Relaxed structures: TaNbMoP3

In TaNbMoP3, every Nb atom was replaced by Ti, Zr or Hf. Each began in the structure of TaNbMoP3, and the atoms and the lattice relaxed within its symmetry.

TaNbMoP3 (R3), relaxed in r2SCAN (our DFT code):
{"group": "R3", "cell": {"a": 5.715, "c": 9.795}, "sites": [["Mo", "3a", 0, 0, 0.6669], ["Nb", "3a", 0, 0, 0.0008], ["P", "9b", 0.0008, 0.3372, 0.1667], ["Ta", "3a", 0, 0, 0.3323]]}

TaNbMoP3 (R3), relaxed in r2SCAN+SOC (our DFT code):
{"group": "R3", "cell": {"a": 5.715, "c": 9.793}, "sites": [["Mo", "3a", 0, 0, 0.6669], ["Nb", "3a", 0, 0, 0.0008], ["P", "9b", 0.0008, 0.3372, 0.1667], ["Ta", "3a", 0, 0, 0.3323]]}

TaNbMoP3 (R3), relaxed in TM (VASP):
{"group": "R3", "cell": {"a": 5.651, "c": 9.838}, "sites": [["Mo", "3a", 0, 0, 0.6669], ["Nb", "3a", 0, 0, 0.001], ["P", "9b", 0.0005, 0.3373, 0.1667], ["Ta", "3a", 0, 0, 0.3321]]}

TaTiMoP3 (R3), relaxed in PBEsol (our DFT code):
{"group": "R3", "cell": {"a": 5.609, "c": 9.769}, "sites": [["Mo", "3a", 0, 0, 0.6659], ["P", "9b", 0.0053, 0.3382, 0.4999], ["Ta", "3a", 0, 0, 0.3327], ["Ti", "3a", 0, 0, 0.0016]]}

TaTiMoP3 (R3), relaxed in r2SCAN+SOC (our DFT code):
{"group": "R3", "cell": {"a": 5.676, "c": 9.772}, "sites": [["Mo", "3a", 0, 0, 0.6664], ["P", "9b", 0.0045, 0.3369, 0.4999], ["Ta", "3a", 0, 0, 0.3327], ["Ti", "3a", 0, 0, 0.0012]]}

TaTiMoP3 (R3), relaxed in TM (VASP):
{"group": "R3", "cell": {"a": 5.613, "c": 9.82}, "sites": [["Mo", "3a", 0, 0, 0.6659], ["P", "9b", 0.005, 0.3379, 0.4999], ["Ta", "3a", 0, 0, 0.3329], ["Ti", "3a", 0, 0, 0.0014]]}

TaZrMoP3 (R3), relaxed in PBEsol (our DFT code):
{"group": "R3", "cell": {"a": 5.737, "c": 9.964}, "sites": [["Mo", "3a", 0, 0, 0.6693], ["P", "9b", 0.0042, 0.3247, 0.5], ["Ta", "3a", 0, 0, 0.3294], ["Zr", "3a", 0, 0, 0.0011]]}

TaZrMoP3 (R3), relaxed in r2SCAN+SOC (our DFT code):
{"group": "R3", "cell": {"a": 5.809, "c": 9.974}, "sites": [["Mo", "3a", 0, 0, 0.6691], ["P", "9b", 0.0031, 0.3243, 0.5001], ["Ta", "3a", 0, 0, 0.3302], ["Zr", "3a", 0, 0, 0.0005]]}

TaZrMoP3 (R3), relaxed in TM (VASP):
{"group": "R3", "cell": {"a": 5.744, "c": 10.012}, "sites": [["Mo", "3a", 0, 0, 0.6695], ["P", "9b", 0.0039, 0.3242, 0.5], ["Ta", "3a", 0, 0, 0.3294], ["Zr", "3a", 0, 0, 0.001]]}

TaHfMoP3 (R3), relaxed in PBEsol (our DFT code):
{"group": "R3", "cell": {"a": 5.716, "c": 9.932}, "sites": [["Hf", "3a", 0, 0, 0.0013], ["Mo", "3a", 0, 0, 0.6689], ["P", "9b", 0.0045, 0.3268, 0.5], ["Ta", "3a", 0, 0, 0.3298]]}

TaHfMoP3 (R3), relaxed in r2SCAN+SOC (our DFT code):
{"group": "R3", "cell": {"a": 5.781, "c": 9.935}, "sites": [["Hf", "3a", 0, 0, 0.0007], ["Mo", "3a", 0, 0, 0.6687], ["P", "9b", 0.0035, 0.3268, 0.5], ["Ta", "3a", 0, 0, 0.3305]]}

TaHfMoP3 (R3), relaxed in TM (VASP):
{"group": "R3", "cell": {"a": 5.717, "c": 9.973}, "sites": [["Hf", "3a", 0, 0, 0.0012], ["Mo", "3a", 0, 0, 0.6689], ["P", "9b", 0.0042, 0.3268, 0.5], ["Ta", "3a", 0, 0, 0.3299]]}

TaZrMoP3 (R3), held on the lattice of TaNbMoP3, relaxed in r2SCAN (our DFT code):
{"group": "R3", "cell": {"a": 5.715, "c": 9.796}, "sites": [["Mo", "3a", 0, 0, 0.6692], ["P", "9b", 0.0038, 0.3247, 0.5001], ["Ta", "3a", 0, 0, 0.3298], ["Zr", "3a", 0, 0, 0.0009]]}

TaZrMoP3 (R3), held on the lattice of TaNbMoP3, relaxed in PBEsol (our DFT code):
{"group": "R3", "cell": {"a": 5.65, "c": 9.793}, "sites": [["Mo", "3a", 0, 0, 0.6694], ["P", "9b", 0.0049, 0.3251, 0.5], ["Ta", "3a", 0, 0, 0.3292], ["Zr", "3a", 0, 0, 0.0014]]}

TaZrMoP3 (R3), held on the lattice of TaNbMoP3, relaxed in r2SCAN+SOC (our DFT code):
{"group": "R3", "cell": {"a": 5.715, "c": 9.793}, "sites": [["Mo", "3a", 0, 0, 0.6692], ["P", "9b", 0.0038, 0.3246, 0.5], ["Ta", "3a", 0, 0, 0.3299], ["Zr", "3a", 0, 0, 0.0008]]}

TaZrMoP3 (R3), held on the lattice of TaNbMoP3, relaxed in TM (VASP):
{"group": "R3", "cell": {"a": 5.651, "c": 9.838}, "sites": [["Mo", "3a", 0, 0, 0.6695], ["P", "9b", 0.0046, 0.3246, 0.5], ["Ta", "3a", 0, 0, 0.3292], ["Zr", "3a", 0, 0, 0.0013]]}
